Ba4AlFeNb2O12 (Amm2)

This crystal was derived from Ba2FeNbO6 (Pmm2; itself made from BaTiO3 by substitution) by replacing 50% of the Fe by Al in an ordered pattern.

PBE: plane-wave DFT (VASP), gave the structure

Computing times, on virtual CPUs of a shared server
Method | k-points | One run
PBE (VASP) | 5×5×4 | 5.7 min on 8 CPUs
TPSS (VASP) | 5×5×4 | 33 min on 16 CPUs
One run is the wall time to compute the 20-atom cell from scratch, at fixed geometry with those k-points, plus any analysis of its bands, orbitals and charges, which differs between methods.

The spins were started parallel, and another order may lie lower.

data_Ba4AlFeNb2O12
_symmetry_space_group_name_H-M 'Amm2'
_symmetry_Int_Tables_number 38
_cell_length_a 8.206
_cell_length_b 8.079
_cell_length_c 8.136
_cell_angle_alpha 90
_cell_angle_beta 90
_cell_angle_gamma 90
loop_
_atom_site_label
_atom_site_fract_x
_atom_site_fract_y
_atom_site_fract_z
O1 0 0.2575 0.036
O2 0.2584 0 0.5341
O3 0.2611 0 0.0333
O4 0 0 0.7761
O5 0 0 0.2938
O6 0.5 0.2501 0.0311
O7 0.5 0 0.7817
O8 0.5 0 0.2822
Al1 0 0 0.5366
Fe1 0 0 0.038
Nb1 0.5 0 0.5444
Nb2 0.5 0 0.0449
Ba1 0.2263 0.2506 0.2883

Nb has 6 O at 1.93 to 2.14 Å; Al has 6 O at 1.95 to 2.12 Å; Fe has 6 O at 2.08 to 2.14 Å.

Band gap (eV): PBE gives 0.34
Formation energy (eV/atom): PBE gives −2.723
Spin moment per atom (μB): PBE gives 0.25
Volume per atom (Å³): PBE gives 13.48
Harmonic-mean electron mass (m_e): PBE gives 0.647
Harmonic-mean hole mass (m_e): PBE gives 1.41

In PBE the valence edge is mainly O p and Fe d; the conduction edge is mainly Nb d.

TPSS in the program VASP and the machine-learned potential PET-OMat-S relax the crystal into a higher symmetry, or very nearly so.